Relaxed structures: La3SiN3O2

In La3SiN3O2, one O atom in 8 (14-fold site) was replaced by F, P or Se. All runs used one cell of 36 atoms, in which the atoms and the lattice relaxed.

La3SiN3O2 (Fmm2), relaxed in r2SCAN:
{"group": "Fmm2", "cell": {"a": 9.701, "b": 11.125, "c": 9.554}, "sites": [["La", "4a", 0, 0, 0.0007], ["La", "4a", 0, 0, 0.3459], ["La", "8b", 0.25, 0.25, 0.4176], ["La", "8d", 0.1783, 0, 0.6779], ["N", "8c", 0, 0.1511, 0.818], ["N", "16e", 0.1404, 0.1514, 0.1794], ["O", "8c", 0, 0.1543, 0.5413], ["O", "8d", 0.2425, 0, 0.428], ["Si", "8c", 0, 0.2477, 0.181]]}

La3SiN3O2 (Fmm2), relaxed in PBEsol:
{"group": "Fmm2", "cell": {"a": 9.599, "b": 11.086, "c": 9.447}, "sites": [["La", "4a", 0, 0, 0.0024], ["La", "4a", 0, 0, 0.3456], ["La", "8b", 0.25, 0.25, 0.4188], ["La", "8d", 0.1768, 0, 0.6783], ["N", "8c", 0, 0.1504, 0.8196], ["N", "16e", 0.1421, 0.1508, 0.1789], ["O", "8c", 0, 0.1533, 0.539], ["O", "8d", 0.2427, 0, 0.4278], ["Si", "8c", 0, 0.2477, 0.1808]]}

F substituting for O (14-fold site) in La3SiN3O2 (Fmm2), 1 in 8, spin-polarized, relaxed in r2SCAN:
36
Lattice="4.8511 -5.5544 0.0029 4.8511 5.5544 0.0029 0.0057 0 9.5838" pbc="T T T"
O 2.5 0 0.695
O 7.208 0 0.706
La 7.297 -2.715 0.814
La 7.297 2.715 0.814
La 4.867 0 1.492
N 4.806 -3.861 1.75
N 4.806 3.861 1.75
La 1.718 0 3.012
Si 4.862 -2.75 3.076
N 6.225 -1.679 3.057
La 8.006 0 3.09
N 6.225 1.679 3.057
Si 4.862 2.75 3.076
N 3.495 -1.683 3.19
N 3.495 1.683 3.19
O 4.952 -3.864 4.398
O 4.952 3.864 4.398
La 4.901 0 4.759
F 2.364 0 5.467
O 7.339 0 5.501
La 7.279 -2.739 5.577
La 7.279 2.739 5.577
La 9.648 0 6.303
N 4.747 -1.665 6.532
N 4.747 1.665 6.532
N 6.202 -3.888 7.732
N 6.202 3.888 7.732
Si 4.84 -2.808 7.827
Si 4.84 2.808 7.827
N 3.481 -3.881 7.918
La 3.143 0 7.936
La 6.552 0 7.904
N 3.481 3.881 7.918
O 4.914 -1.738 9.175
O 4.914 1.738 9.175
La 9.702 0 9.569

F substituting for O (14-fold site) in La3SiN3O2 (Fmm2), 1 in 8, spin-polarized, relaxed in PBEsol:
36
Lattice="4.8005 -5.5342 0.0033 4.8005 5.5342 0.0033 0.0065 0 9.4736" pbc="T T T"
O 2.473 0 0.688
O 7.136 0 0.7
La 7.218 -2.715 0.792
La 7.218 2.715 0.792
La 4.815 0 1.478
N 4.769 -3.854 1.713
N 4.769 3.854 1.713
Si 4.812 -2.74 3.042
N 6.179 -1.667 3.038
La 1.687 0 2.976
La 7.935 0 3.049
N 6.179 1.667 3.038
Si 4.812 2.74 3.042
N 3.443 -1.67 3.143
N 3.443 1.67 3.143
O 4.889 -3.861 4.369
O 4.889 3.861 4.369
La 4.848 0 4.691
F 2.342 0 5.408
O 7.262 0 5.44
La 7.198 -2.717 5.507
La 7.198 2.717 5.507
La 9.548 0 6.233
N 4.718 -1.652 6.442
N 4.718 1.652 6.442
N 6.156 -3.88 7.667
Si 4.792 -2.797 7.742
Si 4.792 2.797 7.742
N 6.156 3.88 7.667
N 3.428 -3.871 7.82
La 3.123 0 7.842
La 6.469 0 7.811
N 3.428 3.871 7.82
O 4.848 -1.717 9.093
O 4.848 1.717 9.093
La 9.603 0 9.444

P substituting for O (14-fold site) in La3SiN3O2 (Fmm2), 1 in 8, spin-polarized, relaxed in r2SCAN:
36
Lattice="4.9791 -5.5261 0.0064 4.9791 5.5261 0.0064 0.0125 0 9.9112" pbc="T T T"
La 9.929 0 0.031
O 2.563 0 0.718
O 7.396 0 0.731
La 2.444 -2.678 0.814
La 2.444 2.678 0.814
La 4.968 0 1.52
N 5.118 -3.881 1.818
N 5.118 3.881 1.818
N 3.61 -1.666 2.853
N 3.61 1.666 2.853
La 1.751 0 3.018
Si 4.93 -2.748 3.117
Si 4.93 2.748 3.117
La 8.147 0 3.16
N 6.31 -1.691 3.311
N 6.31 1.691 3.311
O 4.625 -3.785 4.45
O 4.625 3.785 4.45
La 5.143 0 4.99
P 2.453 0 5.666
O 7.563 0 5.671
La 7.482 -2.618 5.8
La 7.482 2.618 5.8
La 9.802 0 6.502
N 5.343 -1.704 6.83
N 5.343 1.704 6.83
N 3.674 -3.821 8.029
N 3.674 3.821 8.029
Si 5.064 -2.77 8.166
La 6.768 0 8.212
Si 5.064 2.77 8.166
La 3.195 0 8.333
N 6.378 -3.846 8.488
N 6.378 3.846 8.488
O 4.898 -1.649 9.467
O 4.898 1.649 9.467

P substituting for O (14-fold site) in La3SiN3O2 (Fmm2), 1 in 8, spin-polarized, relaxed in PBEsol:
36
Lattice="4.9156 -5.5099 0.0114 4.9156 5.5099 0.0114 0.0225 0 9.7457" pbc="T T T"
O 2.53 0 0.707
O 7.306 0 0.727
La 2.44 -2.694 0.792
La 2.44 2.694 0.792
La 4.917 0 1.511
N 5.016 -3.876 1.772
N 5.016 3.876 1.772
N 3.548 -1.644 2.855
N 3.548 1.644 2.855
La 1.712 0 2.963
Si 4.872 -2.739 3.079
La 8.069 0 3.113
Si 4.872 2.739 3.079
N 6.263 -1.685 3.237
N 6.263 1.685 3.237
O 4.597 -3.793 4.417
O 4.597 3.793 4.417
La 5.088 0 4.884
P 2.431 0 5.564
O 7.461 0 5.598
La 7.395 -2.627 5.716
La 7.395 2.627 5.716
La 9.683 0 6.414
N 5.227 -1.681 6.702
N 5.227 1.681 6.702
N 3.602 -3.823 7.937
N 3.602 3.823 7.937
Si 4.999 -2.769 8.033
Si 4.999 2.769 8.033
La 6.678 0 8.08
La 3.197 0 8.183
N 6.33 -3.85 8.29
N 6.33 3.85 8.29
O 4.864 -1.65 9.352
O 4.864 1.65 9.352
La 9.832 0 9.755

Se substituting for O (14-fold site) in La3SiN3O2 (Fmm2), 1 in 8, relaxed in r2SCAN:
36
Lattice="4.9939 -5.5369 -0.0058 4.9939 5.5369 -0.0058 -0.0117 0 9.8999" pbc="T T T"
O 2.559 0 0.71
O 7.424 0 0.714
La 2.471 -2.7 0.824
La 2.471 2.7 0.824
La 4.985 0 1.542
N 5.131 -3.886 1.805
N 5.131 3.886 1.805
N 3.619 -1.662 2.812
N 3.619 1.662 2.812
La 1.738 0 2.944
Si 4.944 -2.741 3.105
La 8.186 0 3.135
Si 4.944 2.741 3.105
N 6.328 -1.682 3.321
N 6.328 1.682 3.321
O 4.637 -3.791 4.44
O 4.637 3.791 4.44
La 5.187 0 4.937
Se 2.458 0 5.638
O 7.564 0 5.659
La 7.477 -2.565 5.813
La 7.477 2.565 5.813
La 9.792 0 6.524
N 5.335 -1.693 6.812
N 5.335 1.693 6.812
N 3.659 -3.848 7.96
N 3.659 3.848 7.96
Si 5.056 -2.791 8.134
Si 5.056 2.791 8.134
La 6.734 0 8.212
N 6.375 -3.868 8.438
La 3.175 0 8.369
N 6.375 3.868 8.438
O 4.868 -1.673 9.442
O 4.868 1.673 9.442
La 9.95 0 9.879

Se substituting for O (14-fold site) in La3SiN3O2 (Fmm2), 1 in 8, relaxed in PBEsol:
36
Lattice="4.9313 -5.5152 -0.0026 4.9313 5.5152 -0.0026 -0.0053 0 9.7564" pbc="T T T"
O 2.528 0 0.692
O 7.336 0 0.711
La 2.477 -2.709 0.802
La 2.477 2.709 0.802
La 4.936 0 1.525
N 5.021 -3.88 1.763
N 5.021 3.88 1.763
N 3.561 -1.638 2.805
N 3.561 1.638 2.805
La 1.702 0 2.893
Si 4.883 -2.732 3.072
La 8.103 0 3.096
Si 4.883 2.732 3.072
N 6.28 -1.679 3.257
N 6.28 1.679 3.257
O 4.6 -3.792 4.416
O 4.6 3.792 4.416
La 5.121 0 4.848
Se 2.431 0 5.546
O 7.461 0 5.6
La 7.383 -2.574 5.74
La 7.383 2.574 5.74
La 9.677 0 6.434
N 5.22 -1.669 6.699
N 5.22 1.669 6.699
N 3.589 -3.844 7.894
N 3.589 3.844 7.894
Si 4.99 -2.782 8.019
Si 4.99 2.782 8.019
La 6.651 0 8.097
La 3.18 0 8.228
N 6.325 -3.862 8.26
N 6.325 3.862 8.26
O 4.834 -1.666 9.344
O 4.834 1.666 9.344
La 9.841 0 9.719
